Cubic Nb6Mn16Ge7 from first principles

The starting structure is that of Nb6Co16Ge7 (Fm-3m), with Co replaced by Mn.

Method
VASP relaxed the atoms and the lattice in PBE, with PBE PAW potentials (Mn_pv, Ge_d, Nb_pv), a 520 eV cutoff, Gaussian smearing of 0.1 eV and 4×4×4 k-points along the computed cell's own vectors. The spins are collinear and spin–orbit coupling is left out, so no moment has an orbital part. An atom's moment is the part within a sphere round it, so the atoms' moments needn't add up to the cell's. In a test, such moments on V to Ni lay typically 0.2 to 0.4 μB from measured ordered moments.

Computing times, on virtual CPUs of a shared server
Method | k-points | Work | Runs | Total CPU time
PBE (VASP) | 4×4×4 | 1 cell of 29 atoms, relaxed | 3 | 4 h
A total includes any relaxation, mostly from another method's geometry, and further runs for band edges, spin states, other properties or references, whose cells and meshes can differ.

The PBE formation energy is against the pure elements, each relaxed by the same method, and has no fitted corrections. In a test on known compounds, such values lay typically 0.05 eV per atom from measured enthalpies, and over 0.18 in one case of ten. It doesn't show whether the crystal is stable against other compounds.

Structure
The crystal is cubic, Fm-3m (No. 225), with a = 11.591 Å. These and the sites are of the conventional cell, and the computed one has 29 atoms.

Element | Site | Position | Spin moment in PBE (μB)
Mn | 32f | 0.1215, 0.1215, 0.1215 | 1.77
Mn | 32f | 0.1747, 0.1747, 0.3253 | −0.46
Ge | 24d | 0, 1/4, 1/4 | −0.02
Ge | 4a | 0, 0, 0 | −0.03
Nb | 24e | 0, 0, 0.3038 | −0.24

Results
Net spin moment of the 29-atom cell: PBE gives 8.87 μB
Formation energy: PBE gives −0.157 eV/atom
Volume: PBE gives 13.42 Å³ per atom

In PBE the state given has antiparallel spins that don't cancel, and no gap or one of under 0.1 eV. Its spins started with sizes of 4 μB on Mn. The crystal was relaxed from a start with parallel spins. No other order was tried, so the true one is left open. The relaxation kept the symmetry of the atoms and their starting spins. Any distortions of under 0.02 Å were then averaged out.